Relaxed structures: Ta2NbSi3C6

One point defect at a time was put into Ta2NbSi3C6: Si-on-C antisite (site 1 of 6); Nb-on-Si antisite (site 1 of 3). The perfect cell has 36 atoms. Its lattice was held, and the atoms relaxed.

Ta2NbSi3C6 (P3m1), relaxed in r2SCAN:
{"group": "P3m1", "cell": {"a": 3.21, "c": 16.405}, "sites": [["C", "1a", 0, 0, 0.4487], ["C", "1a", 0, 0, 0.8137], ["C", "1b", "1/3", "2/3", 0.1172], ["C", "1b", "1/3", "2/3", 0.6316], ["C", "1c", "2/3", "1/3", 0.2683], ["C", "1c", "2/3", "1/3", 0.9644], ["Nb", "1a", 0, 0, 0.6809], ["Si", "1b", "1/3", "2/3", 0.0006], ["Si", "1c", "2/3", "1/3", 0.153], ["Si", "1c", "2/3", "1/3", 0.8475], ["Ta", "1a", 0, 0, 0.3239], ["Ta", "1b", "1/3", "2/3", 0.5039]]}

Ta2NbSi3C6 (P3m1), relaxed in PBEsol:
{"group": "P3m1", "cell": {"a": 3.197, "c": 16.367}, "sites": [["C", "1a", 0, 0, 0.4488], ["C", "1a", 0, 0, 0.8132], ["C", "1b", "1/3", "2/3", 0.1171], ["C", "1b", "1/3", "2/3", 0.6321], ["C", "1c", "2/3", "1/3", 0.2684], ["C", "1c", "2/3", "1/3", 0.9642], ["Nb", "1a", 0, 0, 0.6811], ["Si", "1b", "1/3", "2/3", 0.0002], ["Si", "1c", "2/3", "1/3", 0.1528], ["Si", "1c", "2/3", "1/3", 0.8469], ["Ta", "1a", 0, 0, 0.3242], ["Ta", "1b", "1/3", "2/3", 0.5048]]}

A neutral Si-on-C antisite (site 1 of 6) in Ta2NbSi3C6 (P3m1), 36-atom cell, relaxed in r2SCAN:
{"group": "P31m", "cell": {"a": 5.56, "c": 16.405}, "sites": [["C", "1a", 0, 0, 0.3699], ["C", "2b", "1/3", "2/3", 0.3675], ["C", "2b", "1/3", "2/3", 0.8833], ["C", "3c", 0, 0.3394, 0.0405], ["C", "3c", 0, 0.3432, 0.7269], ["C", "3c", 0, 0.6631, 0.5486], ["C", "3c", 0, 0.6691, 0.1889], ["Nb", "3c", 0, 0.668, 0.3204], ["Si", "1a", 0, 0, 0.0139], ["Si", "1a", 0, 0, 0.8789], ["Si", "2b", "1/3", "2/3", 0.0019], ["Si", "3c", 0, 0.3365, 0.1566], ["Si", "3c", 0, 0.3821, 0.8407], ["Ta", "1a", 0, 0, 0.4964], ["Ta", "2b", "1/3", "2/3", 0.494], ["Ta", "3c", 0, 0.6737, 0.6727]]}

A neutral Si-on-C antisite (site 1 of 6) in Ta2NbSi3C6 (P3m1), 36-atom cell, relaxed in PBEsol:
{"group": "P31m", "cell": {"a": 5.537, "c": 16.367}, "sites": [["C", "1a", 0, 0, 0.37], ["C", "2b", "1/3", "2/3", 0.3666], ["C", "2b", "1/3", "2/3", 0.884], ["C", "3c", 0, 0.3395, 0.0407], ["C", "3c", 0, 0.343, 0.7269], ["C", "3c", 0, 0.6619, 0.5486], ["C", "3c", 0, 0.6693, 0.1893], ["Nb", "3c", 0, 0.6685, 0.3203], ["Si", "1a", 0, 0, 0.0145], ["Si", "1a", 0, 0, 0.8785], ["Si", "2b", "1/3", "2/3", 0.0023], ["Si", "3c", 0, 0.3365, 0.1571], ["Si", "3c", 0, 0.3849, 0.8407], ["Ta", "1a", 0, 0, 0.4962], ["Ta", "2b", "1/3", "2/3", 0.4928], ["Ta", "3c", 0, 0.674, 0.6724]]}

A neutral Nb-on-Si antisite (site 1 of 3) in Ta2NbSi3C6 (P3m1), 36-atom cell, relaxed in r2SCAN:
{"group": "P31m", "cell": {"a": 5.56, "c": 16.405}, "sites": [["C", "1a", 0, 0, 0.0283], ["C", "1a", 0, 0, 0.7315], ["C", "2b", "1/3", "2/3", 0.0372], ["C", "2b", "1/3", "2/3", 0.7315], ["C", "3c", 0, 0.3314, 0.185], ["C", "3c", 0, 0.3337, 0.5505], ["C", "3c", 0, 0.6328, 0.8844], ["C", "3c", 0, 0.6657, 0.3683], ["Nb", "1a", 0, 0, 0.8557], ["Nb", "3c", 0, 0.3321, 0.3195], ["Si", "1a", 0, 0, 0.1525], ["Si", "2b", "1/3", "2/3", 0.1542], ["Si", "2b", "1/3", "2/3", 0.8444], ["Si", "3c", 0, 0.6564, 0], ["Ta", "3c", 0, 0.3339, 0.6754], ["Ta", "3c", 0, 0.6671, 0.4956]]}

A neutral Nb-on-Si antisite (site 1 of 3) in Ta2NbSi3C6 (P3m1), 36-atom cell, relaxed in PBEsol:
{"group": "P31m", "cell": {"a": 5.537, "c": 16.367}, "sites": [["C", "1a", 0, 0, 0.0284], ["C", "1a", 0, 0, 0.7319], ["C", "2b", "1/3", "2/3", 0.0374], ["C", "2b", "1/3", "2/3", 0.7311], ["C", "3c", 0, 0.3313, 0.1856], ["C", "3c", 0, 0.3335, 0.5506], ["C", "3c", 0, 0.6334, 0.8844], ["C", "3c", 0, 0.666, 0.3678], ["Nb", "1a", 0, 0, 0.8564], ["Nb", "3c", 0, 0.3324, 0.3193], ["Si", "1a", 0, 0, 0.1527], ["Si", "2b", "1/3", "2/3", 0.1547], ["Si", "2b", "1/3", "2/3", 0.8443], ["Si", "3c", 0, 0.6567, 0.0002], ["Ta", "3c", 0, 0.3333, 0.6753], ["Ta", "3c", 0, 0.6669, 0.4949]]}
